Relaxed structures: VIr3

In VIr3, one Ir atom in 24 was replaced by Mn, Pd or In. All runs used one cell of 32 atoms, in which the atoms and the lattice relaxed.

Mn substituting for Ir in VIr3 (Pm-3m), 1 in 24, spin-polarized, relaxed in PBEsol:
{"group": "P4/mmm", "cell": {"a": 7.584, "c": 7.553}, "sites": [["Ir", "1b", 0, 0, 0.5], ["Ir", "1c", 0.5, 0.5, 0], ["Ir", "1d", 0.5, 0.5, 0.5], ["Ir", "2e", 0, 0.5, 0.5], ["Ir", "2f", 0, 0.5, 0], ["Ir", "8s", 0, 0.2482, 0.246], ["Ir", "8t", 0.2499, 0.5, 0.2508], ["Mn", "1a", 0, 0, 0], ["V", "4j", 0.2482, 0.2482, 0], ["V", "4k", 0.2507, 0.2507, 0.5]]}

Mn substituting for Ir in VIr3 (Pm-3m), 1 in 24, spin-polarized, relaxed in r2SCAN:
{"group": "P4/mmm", "cell": {"a": 7.63, "c": 7.582}, "sites": [["Ir", "1b", 0, 0, 0.5], ["Ir", "1c", 0.5, 0.5, 0], ["Ir", "1d", 0.5, 0.5, 0.5], ["Ir", "2e", 0, 0.5, 0.5], ["Ir", "2f", 0, 0.5, 0], ["Ir", "8s", 0, 0.2492, 0.2479], ["Ir", "8t", 0.25, 0.5, 0.2508], ["Mn", "1a", 0, 0, 0], ["V", "4j", 0.2524, 0.2524, 0], ["V", "4k", 0.2499, 0.2499, 0.5]]}

Pd substituting for Ir in VIr3 (Pm-3m), 1 in 24, relaxed in PBEsol:
{"group": "P4/mmm", "cell": {"a": 7.598, "c": 7.576}, "sites": [["Ir", "1b", 0, 0, 0.5], ["Ir", "1c", 0.5, 0.5, 0], ["Ir", "1d", 0.5, 0.5, 0.5], ["Ir", "2e", 0, 0.5, 0.5], ["Ir", "2f", 0, 0.5, 0], ["Ir", "8s", 0, 0.2505, 0.2513], ["Ir", "8t", 0.2503, 0.5, 0.2495], ["Pd", "1a", 0, 0, 0], ["V", "4j", 0.2526, 0.2526, 0], ["V", "4k", 0.2494, 0.2494, 0.5]]}

Pd substituting for Ir in VIr3 (Pm-3m), 1 in 24, relaxed in r2SCAN:
{"group": "P4/mmm", "cell": {"a": 7.63, "c": 7.605}, "sites": [["Ir", "1b", 0, 0, 0.5], ["Ir", "1c", 0.5, 0.5, 0], ["Ir", "1d", 0.5, 0.5, 0.5], ["Ir", "2e", 0, 0.5, 0.5], ["Ir", "2f", 0, 0.5, 0], ["Ir", "8s", 0, 0.2505, 0.2514], ["Ir", "8t", 0.2504, 0.5, 0.2495], ["Pd", "1a", 0, 0, 0], ["V", "4j", 0.2529, 0.2529, 0], ["V", "4k", 0.2493, 0.2493, 0.5]]}

Pd substituting for Ir in VIr3 (Pm-3m), 1 in 24, relaxed in HSE06:
{"group": "P4/mmm", "cell": {"a": 7.594, "c": 7.562}, "sites": [["Ir", "1b", 0, 0, 0.5], ["Ir", "1c", 0.5, 0.5, 0], ["Ir", "1d", 0.5, 0.5, 0.5], ["Ir", "2e", 0, 0.5, 0.5], ["Ir", "2f", 0, 0.5, 0], ["Ir", "8s", 0, 0.2506, 0.2515], ["Ir", "8t", 0.2505, 0.5, 0.2493], ["Pd", "1a", 0, 0, 0], ["V", "4j", 0.2532, 0.2532, 0], ["V", "4k", 0.249, 0.249, 0.5]]}

Pd substituting for Ir in VIr3 (Pm-3m), 1 in 24, relaxed in HISS:
{"group": "P4/mmm", "cell": {"a": 7.565, "c": 7.53}, "sites": [["Ir", "1b", 0, 0, 0.5], ["Ir", "1c", 0.5, 0.5, 0], ["Ir", "1d", 0.5, 0.5, 0.5], ["Ir", "2e", 0, 0.5, 0.5], ["Ir", "2f", 0, 0.5, 0], ["Ir", "8s", 0, 0.2506, 0.2515], ["Ir", "8t", 0.2505, 0.5, 0.2492], ["Pd", "1a", 0, 0, 0], ["V", "4j", 0.2534, 0.2534, 0], ["V", "4k", 0.249, 0.249, 0.5]]}

In substituting for Ir in VIr3 (Pm-3m), 1 in 24, relaxed in PBEsol:
{"group": "P4/mmm", "cell": {"a": 7.635, "c": 7.592}, "sites": [["In", "1a", 0, 0, 0], ["Ir", "1b", 0, 0, 0.5], ["Ir", "1c", 0.5, 0.5, 0], ["Ir", "1d", 0.5, 0.5, 0.5], ["Ir", "2e", 0, 0.5, 0.5], ["Ir", "2f", 0, 0.5, 0], ["Ir", "8s", 0, 0.254, 0.2562], ["Ir", "8t", 0.2504, 0.5, 0.2492], ["V", "4j", 0.2599, 0.2599, 0], ["V", "4k", 0.2484, 0.2484, 0.5]]}

In substituting for Ir in VIr3 (Pm-3m), 1 in 24, relaxed in r2SCAN:
{"group": "P4/mmm", "cell": {"a": 7.67, "c": 7.617}, "sites": [["In", "1a", 0, 0, 0], ["Ir", "1b", 0, 0, 0.5], ["Ir", "1c", 0.5, 0.5, 0], ["Ir", "1d", 0.5, 0.5, 0.5], ["Ir", "2e", 0, 0.5, 0.5], ["Ir", "2f", 0, 0.5, 0], ["Ir", "8s", 0, 0.2541, 0.2563], ["Ir", "8t", 0.2505, 0.5, 0.249], ["V", "4j", 0.2604, 0.2604, 0], ["V", "4k", 0.2481, 0.2481, 0.5]]}

In substituting for Ir in VIr3 (Pm-3m), 1 in 24, relaxed in HSE06:
{"group": "P4/mmm", "cell": {"a": 7.636, "c": 7.574}, "sites": [["In", "1a", 0, 0, 0], ["Ir", "1b", 0, 0, 0.5], ["Ir", "1c", 0.5, 0.5, 0], ["Ir", "1d", 0.5, 0.5, 0.5], ["Ir", "2e", 0, 0.5, 0.5], ["Ir", "2f", 0, 0.5, 0], ["Ir", "8s", 0, 0.2542, 0.2571], ["Ir", "8t", 0.2505, 0.5, 0.2485], ["V", "4j", 0.2609, 0.2609, 0], ["V", "4k", 0.2473, 0.2473, 0.5]]}

In substituting for Ir in VIr3 (Pm-3m), 1 in 24, relaxed in HISS:
{"group": "P4/mmm", "cell": {"a": 7.611, "c": 7.535}, "sites": [["In", "1a", 0, 0, 0], ["Ir", "1b", 0, 0, 0.5], ["Ir", "1c", 0.5, 0.5, 0], ["Ir", "1d", 0.5, 0.5, 0.5], ["Ir", "2e", 0, 0.5, 0.5], ["Ir", "2f", 0, 0.5, 0], ["Ir", "8s", 0, 0.2543, 0.2571], ["Ir", "8t", 0.2505, 0.5, 0.2485], ["V", "4j", 0.2605, 0.2605, 0], ["V", "4k", 0.2473, 0.2473, 0.5]]}
